Na2Hg2AsP (P-4m2)

This crystal was built from NaCdAs (F-43m) by replacing 50% of the As by P in an ordered pattern, then replacing Cd by Hg.

How was it computed?
We optimised the atoms and lattice with plane-wave r2SCAN in VASP, keeping the symmetry. For comparison we relaxed it with PBEsol (Quantum ESPRESSO), the machine-learned potential PET-OMAD-S and TPSS (VASP).

Computing times, on virtual CPUs of a shared Intel Xeon server
Method | k-points | One run
r2SCAN (VASP) | 6×6×4 | not given
r2SCAN (GPAW) | 6×6×4 | 3.3 min on 2 CPUs
PBEsol (Quantum ESPRESSO) | 6×6×4 | not given
rMGGAC (VASP) | 6×6×4 | not given
TPSS (VASP) | 6×6×4 | not given
HSE06 (VASP) | 4×4×3 | not given
PET-OMAD-S | n/a | under 1 s on 1 CPU
One run is the wall time to compute the 6-atom cell from scratch, at fixed geometry with those k-points, plus any analysis of its bands, orbitals and charges, which differs between methods. Semilocal runs correct the energies, forces and stresses of HSE06 (VASP) for a coarse k-mesh, and a single run's time leaves them out.

The formation energy's elemental references include orthorhombic P.

What does the calculation predict?
Property | Method and value
Formation energy (eV/atom) | r2SCAN gives −0.273, PBEsol gives −0.194, PET-OMAD-S gives −0.194
Volume per atom (Å³) | r2SCAN gives 22.69, PBEsol gives 22.34, PET-OMAD-S gives 22.31, TPSS gives 23.57
Bulk modulus (GPa) | PET-OMAD-S gives 44

It has no band gap in r2SCAN.

What is known of its stability?
At 0 K, PET-OMAD-S finds no imaginary vibration in a supercell of 48 atoms.

Where are the atoms?
Tetragonal, P-4m2 (No. 115), with a = 4.585 Å, c = 6.475 Å
Na 2g (0, 1/2, 0.245)
As 1c (1/2, 1/2, 1/2)
P 1a (0, 0, 0)
Hg 2g (1/2, 0, 0.244)